Relaxed structures: Ge3SiC2

Hydrostatic pressure was applied to Ge3SiC2. The atoms and the lattice relaxed at each pressure.

Ge3SiC2 (P3m1), at 1 GPa, relaxed in rVV10:
{"group": "P3m1", "cell": {"a": 3.136, "c": 11.127}, "sites": [["C", "1b", "1/3", "2/3", 0.9624], ["C", "1c", "2/3", "1/3", 0.7155], ["Ge", "1a", 0, 0, 0.2433], ["Ge", "1b", "1/3", "2/3", 0.7783], ["Ge", "1c", "2/3", "1/3", 0.5338], ["Si", "1a", 0, 0, 0.0166]]}

Ge3SiC2 (P3m1), at 2 GPa, relaxed in rVV10:
{"group": "P3m1", "cell": {"a": 3.127, "c": 11.029}, "sites": [["C", "1b", "1/3", "2/3", 0.9631], ["C", "1c", "2/3", "1/3", 0.7144], ["Ge", "1a", 0, 0, 0.2458], ["Ge", "1b", "1/3", "2/3", 0.7778], ["Ge", "1c", "2/3", "1/3", 0.5312], ["Si", "1a", 0, 0, 0.0177]]}

Ge3SiC2 (P3m1), at 3 GPa, relaxed in rVV10:
{"group": "P3m1", "cell": {"a": 3.119, "c": 10.941}, "sites": [["C", "1b", "1/3", "2/3", 0.9637], ["C", "1c", "2/3", "1/3", 0.7134], ["Ge", "1a", 0, 0, 0.248], ["Ge", "1b", "1/3", "2/3", 0.7772], ["Ge", "1c", "2/3", "1/3", 0.5289], ["Si", "1a", 0, 0, 0.0187]]}
